Computed properties of W2V4C5Si (P3m1)

W2V4C5Si was built from W2Mo4C5Si (P3m1; itself made from MoC by substitution) by replacing Mo by V.

How was it computed?
The geometry is from r2SCAN (our DFT code, 500 eV cutoff) under symmetry constraints. Values from PBEsol (our DFT code) follow a separate relaxation.

Computing times, on virtual CPUs of a shared AMD EPYC server
Method | k-points | One run
r2SCAN (our DFT code) | 12×12×2 | 73 s on 1 CPU
PBEsol (our DFT code) | 12×12×2 | 37 s on 1 CPU
OFR2 (VASP) | 12×12×2 | not given
r2SCAN+SOC (our DFT code) | 12×12×2 | 2.4 min on 1 CPU
HSE06 (our DFT code) | 11×11×2 | 66 s on 4 CPUs
RPA@r2SCAN (VASP) | n/a | not given
One run is the wall time to compute the 12-atom cell from scratch, at fixed geometry with those k-points, plus any analysis of its bands, orbitals and charges, which differs between methods. The RPA's time for a cell covers about twenty starts of its program, on the primitive cell and several k-meshes, which count as one run.

The formation energy's elemental references include diamond-cubic C. The resistivity is only the part that phonons cause in a perfect, ordered crystal, by the Boltzmann equation with harmonic phonons and no thermal expansion. In tests, half of 74 compounds measured 1.1 to 2 times r2SCAN's value, or 1.2 to 2.1 times PBEsol's, in part from their defects. A quarter measured more, carbides often several times as much, and a few about a third less than was computed. Spin-orbit coupling is left out, and can matter with W: in tests with Ta, W, Re, Ir and Pt, leaving it out put the resistivity 4 to 36% low. With a mean free path under about 3 nm a real metal's resistivity begins to saturate. That is left out, and may be why PBEsol puts titanium's and vanadium's about 25% high. Vanadium's is 60% high in r2SCAN, which makes its coupling too strong. The mean over directions is the inverse of the mean conductivity, and is near a polycrystal's value.

Where are the atoms?
The crystal is trigonal (P3m1). Its primitive cell in extended XYZ format, in Å:
12
Lattice="2.8628 0 0 -1.4314 2.4792 0 0 0 17.4659" pbc="T T T"
C 0 1.653 1.232
C 0 1.653 3.916
C 0 1.653 10.528
C 0 1.653 13.371
C 0 1.653 16.04
Si 0 1.653 7.314
V 0 0 17.358
V 0 0 2.501
V 0 0 9.253
V 0 0 14.748
W 0 0 5.274
W 0 0 11.994

What does the calculation predict?
Property | r2SCAN | PBEsol
Formation energy (eV/atom) | −0.206 | −0.210
Volume per atom (Å³) | 10.33 | 10.16
Resistivity from phonons at 300 K (mean over directions), in μΩ cm | 143.3 | 78.1
Bulk modulus (GPa) | n/a | 296

It has no band gap in r2SCAN, and the states at the Fermi level are mainly V d. It has none in HSE06 either.

What is known of its stability?
At 0 K, r2SCAN finds no imaginary vibration in a supercell of 600 atoms. The RPA's numerical error is about 5 meV per atom in a crystal with a clear gap and 15 in one without, or at times three times that, so it doesn't resolve smaller differences. In RPA@r2SCAN (VASP), at the r2SCAN geometry, this crystal's formation energy from the elements is −0.144 eV/atom.